Relaxed structures: TaTi3Si4

The amount of Hf in TaTi3Si4 was varied, by putting it in place of one Ti atom (site 2 of 3) in cells of 32 and 16 atoms. In each cell the atoms and the lattice relaxed.

Hf substituting for Ti (site 2 of 3) in TaTi3Si4 (Pmmm), 8.33% Hf, relaxed in PBEsol (VASP):
{"group": "Fmmm", "cell": {"a": 8.659, "b": 14.344, "c": 15.103}, "sites": [["Hf", "4a", 0, 0, 0], ["Si", "16j", 0.25, 0.25, 0.1231], ["Si", "16m", 0, 0.1245, 0.3744], ["Si", "16m", 0, 0.1289, 0.1262], ["Si", "16n", 0.2384, 0, 0.3767], ["Ta", "16k", 0.25, 0.1253, 0.25], ["Ti", "4b", 0, 0, 0.5], ["Ti", "8c", 0, 0.25, 0.25], ["Ti", "8h", 0, 0.2495, 0.5], ["Ti", "8i", 0, 0, 0.2462], ["Ti", "16o", 0.2465, 0.1263, 0.5]]}

Hf substituting for Ti (site 2 of 3) in TaTi3Si4 (Pmmm), 8.33% Hf, relaxed in PBE (SIESTA):
{"group": "Fmmm", "cell": {"a": 8.909, "b": 14.506, "c": 15.135}, "sites": [["Hf", "4a", 0, 0, 0], ["Si", "16j", 0.25, 0.25, 0.1235], ["Si", "16m", 0, 0.124, 0.374], ["Si", "16m", 0, 0.1293, 0.126], ["Si", "16n", 0.2341, 0, 0.3765], ["Ta", "16k", 0.25, 0.1252, 0.25], ["Ti", "4b", 0, 0, 0.5], ["Ti", "8c", 0, 0.25, 0.25], ["Ti", "8h", 0, 0.2486, 0.5], ["Ti", "8i", 0, 0, 0.245], ["Ti", "16o", 0.247, 0.1264, 0.5]]}

Hf substituting for Ti (site 2 of 3) in TaTi3Si4 (Pmmm), 16.7% Hf, relaxed in PBEsol (VASP):
{"group": "Fmmm", "cell": {"a": 7.202, "b": 8.787, "c": 15.038}, "sites": [["Hf", "4b", 0, 0, 0.5], ["Si", "16m", 0, 0.2342, 0.1239], ["Si", "16n", 0.2402, 0, 0.1273], ["Ta", "8f", 0.25, 0.25, 0.25], ["Ti", "4a", 0, 0, 0], ["Ti", "8e", 0.25, 0.25, 0], ["Ti", "8i", 0, 0, 0.2567]]}

Hf substituting for Ti (site 2 of 3) in TaTi3Si4 (Pmmm), 16.7% Hf, relaxed in PBE (SIESTA):
{"group": "Fmmm", "cell": {"a": 7.301, "b": 8.996, "c": 15.081}, "sites": [["Hf", "4b", 0, 0, 0.5], ["Si", "16m", 0, 0.2309, 0.1242], ["Si", "16n", 0.2399, 0, 0.1273], ["Ta", "8f", 0.25, 0.25, 0.25], ["Ti", "4a", 0, 0, 0], ["Ti", "8e", 0.25, 0.25, 0], ["Ti", "8i", 0, 0, 0.2573]]}
